Relaxed structures: LiSb3O8

The amount of Cl in LiSb3O8 was varied, by putting it in place of one O atom (site 3 of 4) in cells of 48 and 24 atoms. In each cell the atoms and the lattice relaxed.

Cl substituting for O (site 3 of 4) in LiSb3O8 (P21/c), 3.12% Cl, relaxed in r2SCAN:
48
Lattice="-5.6449 4.7595 0.0304 -5.6916 -4.8151 -0.0497 4.5161 0.1089 10.3833" pbc="T T T"
O -4.445 -3.304 0.627
O -7.354 0.948 0.802
O -1.727 0.933 0.819
O -4.413 1.587 0.881
O -2.988 -1.451 1.773
O -8.579 -1.408 1.776
O -5.806 -0.963 1.793
O -5.798 3.849 1.872
Sb -4.736 -2.5 2.342
Sb -1.715 0.021 2.544
Sb -7.31 0.067 2.539
Sb -4.613 2.487 2.632
O -3.402 -3.802 3.27
O -6.13 1.446 3.324
O -0.54 1.443 3.273
O -3.332 1.046 3.429
O -7.502 -0.793 4.316
O -1.822 -0.74 4.382
O -4.508 3.366 4.385
Cl -4.635 -1.541 4.554
Li -0.907 2.396 5.049
Li -0.578 -2.348 5.186
Sb 2.243 0.05 5.194
Sb -3.231 0.259 5.329
O -2.332 -3.323 5.98
O 0.629 0.796 6.027
O -4.913 0.936 6.082
O -2.156 1.609 6.103
O -6.292 -1.373 7.04
O -0.701 -1.414 7.046
O -3.402 -0.878 7.043
O -3.428 3.817 7.048
Sb -2.213 -2.443 7.744
Sb -5.131 0.006 7.825
Sb 0.485 -0.028 7.806
Sb -2.087 2.469 7.862
O -1.033 -3.809 8.492
O -0.996 1.007 8.56
O -3.829 1.47 8.577
O 1.756 1.458 8.566
O -2.389 -1.577 9.519
O -5.102 -0.914 9.541
O 0.57 -0.89 9.551
O -2.333 3.307 9.607
Sb -3.94 2.456 10.35
Li -1.149 0.094 10.365
Sb 1.691 2.477 10.396
Li -1.149 4.823 10.382

Cl substituting for O (site 3 of 4) in LiSb3O8 (P21/c), 3.12% Cl, relaxed in PBEsol:
48
Lattice="-5.661 4.7725 0.0339 -5.7058 -4.8261 -0.0436 4.5194 0.1052 10.4135" pbc="T T T"
O -4.462 -3.318 0.635
O -7.361 0.949 0.802
O -1.717 0.937 0.819
O -4.429 1.586 0.887
O -2.998 -1.454 1.782
O -8.604 -1.407 1.789
O -5.817 -0.95 1.796
O -5.816 3.872 1.87
Sb -4.753 -2.499 2.354
Sb -1.723 0.029 2.558
Sb -7.332 0.077 2.556
Sb -4.629 2.503 2.641
O -3.414 -3.811 3.286
O -0.545 1.458 3.301
O -3.347 1.048 3.444
O -6.152 1.464 3.354
O -7.517 -0.792 4.339
O -1.827 -0.746 4.4
O -4.534 3.369 4.412
Cl -4.639 -1.57 4.586
Li -0.918 2.411 5.066
Li -0.587 -2.359 5.201
Sb 2.246 0.049 5.21
Sb -3.247 0.257 5.347
O -2.327 -3.331 5.995
O 0.622 0.804 6.043
O -4.939 0.937 6.098
O -2.155 1.608 6.121
O -6.318 -1.387 7.046
O -0.711 -1.425 7.052
O -3.42 -0.887 7.064
O -3.445 3.822 7.071
Sb -2.224 -2.458 7.774
Sb -5.154 -0.004 7.849
Sb 0.479 -0.038 7.827
Sb -2.098 2.467 7.894
O -1.041 -3.828 8.536
O -1.003 1.001 8.605
O -3.844 1.468 8.607
O 1.755 1.456 8.594
O -2.401 -1.575 9.553
O -5.142 -0.92 9.581
O 0.547 -0.894 9.589
O -2.346 3.321 9.643
Li -1.16 0.09 10.399
Sb -3.962 2.459 10.386
Sb 1.686 2.481 10.428
Li -1.162 4.833 10.418

Cl substituting for O (site 3 of 4) in LiSb3O8 (P21/c), 6.25% Cl, relaxed in r2SCAN:
24
Lattice="-0.0563 -4.8251 -0.0871 -5.7221 -0.0672 -0.065 1.0628 -0.1746 -10.5713" pbc="T T T"
O -3.424 -3.516 -9.971
O -0.703 -4.03 -9.84
O -1.984 -1.621 -8.853
O 0.834 -1.17 -8.792
Sb -3.73 -2.697 -8.249
Sb -0.687 -0.155 -8.037
O 0.519 -3.62 -7.354
O -2.36 -3.927 -7.27
O -0.807 -0.904 -6.193
Cl -3.723 -1.57 -6.074
Li 0.44 -3.035 -5.405
Sb -2.193 -4.691 -5.239
O -3.894 -4.031 -4.436
O -1.102 -3.319 -4.416
O -5.229 -1.456 -3.385
O -2.297 -0.999 -3.41
Sb -1 -2.427 -2.638
Sb -4.025 -0.105 -2.592
O 0.121 -3.857 -1.913
O -2.76 -3.435 -1.923
O -1.253 -1.607 -0.87
O -3.986 -1.019 -0.878
Sb -2.861 -2.451 -0.116
Li -0.044 -0.027 -0.04

Cl substituting for O (site 3 of 4) in LiSb3O8 (P21/c), 6.25% Cl, relaxed in PBEsol:
24
Lattice="-0.0522 -4.8354 -0.0857 -5.7414 -0.0623 -0.0601 1.0757 -0.1725 -10.5893" pbc="T T T"
O -3.424 -3.531 -9.976
O -0.677 -4.032 -9.854
O -1.986 -1.617 -8.856
O 0.84 -1.164 -8.816
Sb -3.735 -2.689 -8.256
Sb -0.733 -4.981 -8.127
O -2.358 -3.927 -7.259
O 0.534 -3.619 -7.344
O -0.798 -0.904 -6.184
Cl -3.746 -1.556 -6.076
Li 0.452 -3.049 -5.413
Sb -2.195 -4.699 -5.249
O -3.897 -4.031 -4.455
O -1.093 -3.325 -4.437
O -5.244 -1.461 -3.416
O -2.304 -1.002 -3.427
Sb -0.997 -2.436 -2.641
Sb -4.037 -0.109 -2.6
O 0.13 -3.871 -1.906
O -2.76 -3.442 -1.927
O -1.253 -1.599 -0.87
O -4.014 -1.02 -0.869
Sb -2.868 -2.454 -0.113
Li -0.044 -0.027 -0.039
